Relaxed structures: RbOs2O6

Biaxial strain was applied to RbOs2O6 in the (001) plane. Positive strain is tensile. The atoms and the rest of the lattice relaxed, so that the only stress is the imposed one.

RbOs2O6 (Fd-3m), relaxed in PBEsol (VASP):
{"group": "Fd-3m", "origin": 2, "cell": {"a": 10.146}, "sites": [["O", "48f", 0.0654, 0.375, 0.375], ["Os", "16c", 0, 0, 0], ["Rb", "8b", 0.125, 0.125, 0.625]]}

RbOs2O6 (Fd-3m), -0.75% biaxial strain in the (001) plane, relaxed in PBEsol (VASP):
{"group": "I4_1/amd", "origin": 2, "cell": {"a": 7.121, "c": 10.209}, "sites": [["O", "8e", 0, 0.25, 0.184], ["O", "16g", 0.1909, 0.0591, 0.375], ["Os", "8d", 0, 0, 0.5], ["Rb", "4a", 0, 0.25, 0.875]]}

RbOs2O6 (Fd-3m), -1.5% biaxial strain in the (001) plane, relaxed in PBEsol (VASP):
{"group": "I4_1/amd", "origin": 2, "cell": {"a": 7.067, "c": 10.271}, "sites": [["O", "8e", 0, 0.25, 0.183], ["O", "16g", 0.1912, 0.0588, 0.375], ["Os", "8d", 0, 0, 0.5], ["Rb", "4a", 0, 0.25, 0.875]]}

RbOs2O6 (Fd-3m), -2.25% biaxial strain in the (001) plane, relaxed in PBEsol (VASP):
{"group": "I4_1/amd", "origin": 2, "cell": {"a": 7.013, "c": 10.333}, "sites": [["O", "8e", 0, 0.25, 0.1818], ["O", "16g", 0.1915, 0.0585, 0.375], ["Os", "8d", 0, 0, 0.5], ["Rb", "4a", 0, 0.25, 0.875]]}

RbOs2O6 (Fd-3m), -2.25% biaxial strain in the (001) plane, other dimensions held, relaxed in PBEsol (VASP):
{"group": "I4_1/amd", "origin": 2, "cell": {"a": 7.013, "c": 10.147}, "sites": [["O", "8e", 0, 0.25, 0.1805], ["O", "16g", 0.1928, 0.0572, 0.375], ["Os", "8d", 0, 0, 0.5], ["Rb", "4a", 0, 0.25, 0.875]]}
